Relaxed structures: Ba3ZrRu2O9

In Ba3ZrRu2O9, one Ba atom in 6 (site 1 of 2) was replaced by Sc or Pb. All runs used one cell of 30 atoms, in which the atoms and the lattice relaxed.

Ba3ZrRu2O9 (P63/mmc), spin-polarized, relaxed in PBE (VASP):
{"group": "P6_3/mmc", "cell": {"a": 5.838, "c": 14.398}, "sites": [["Ba", "2b", 0, 0, 0.25], ["Ba", "4f", "1/3", "2/3", 0.5924], ["O", "6h", 0.0207, 0.5103, 0.25], ["O", "12k", 0.1702, 0.3404, 0.0832], ["Ru", "4f", "1/3", "2/3", 0.1632], ["Zr", "2a", 0, 0, 0]]}

Sc substituting for Ba (site 1 of 2) in Ba3ZrRu2O9 (P63/mmc), 1 in 6, spin-polarized, relaxed in PBE (VASP) (doubtful: the result may have an error that comes from the set-up or the analysis):
30
Lattice="5.8014 -0.0069 0.1278 -2.9066 5.0207 -0.1278 0.3159 -0.1824 14.4009" pbc="T T T"
Zr 5.724 0.035 0.161
Ba 2.817 1.714 1.227
O -0.163 1.804 1.19
O 1.249 4.249 1.19
O -1.577 4.25 1.282
Ru -0.132 3.416 2.391
O 1.447 2.505 3.41
Ba 5.644 0.081 3.659
O 2.798 -0.009 3.953
O 4.3 2.591 3.953
Ru 0.169 3.242 4.873
Sc 2.563 1.86 4.957
O 0.61 1.423 5.796
O 1.965 3.77 5.796
O -0.935 3.88 6.263
Zr -2.595 4.838 7.088
O 4.554 0.711 8.378
O 1.661 0.721 8.526
Ba 0.284 3.176 8.532
O 3.099 3.212 8.526
Ru 3.154 1.519 9.58
Ba -2.622 4.854 10.676
O 3.193 -0.072 10.833
O 4.551 2.281 10.833
O 1.82 2.29 10.889
Ru 3.201 1.492 12.094
Ba 0.271 3.184 13.019
O 1.789 0.668 13.294
O 4.634 0.665 13.261
O 3.209 3.127 13.294

Pb substituting for Ba (site 1 of 2) in Ba3ZrRu2O9 (P63/mmc), 1 in 6, spin-polarized, relaxed in PBE (VASP):
30
Lattice="5.8222 0 0 -2.9111 5.0422 0 0 0 14.4499" pbc="T T T"
O 0 1.719 1.182
O -1.422 4.183 1.182
O 1.422 4.183 1.182
Ba 2.911 1.681 1.366
Ru 0 3.361 2.344
Ba 0 0 3.648
O -1.352 2.581 3.586
O 1.352 2.581 3.586
O 0 4.923 3.586
Ru 0 3.361 4.839
O 0 1.728 6.01
O -1.415 4.178 6.01
O 1.415 4.178 6.01
Pb 2.911 1.681 6.259
Zr 0 0 7.176
O 1.5 0.866 8.383
O 4.322 0.866 8.383
O 2.911 3.31 8.383
Ba 0 3.361 8.57
Ru 2.911 1.681 9.594
O 2.911 0.099 10.831
O 1.541 2.471 10.831
O 4.281 2.471 10.831
Ba 0 0 10.856
Ru 2.911 1.681 12.087
Ba 0 3.361 13.125
O 1.484 0.857 13.231
O 4.338 0.857 13.231
O 2.911 3.328 13.231
Zr 0 0 14.444
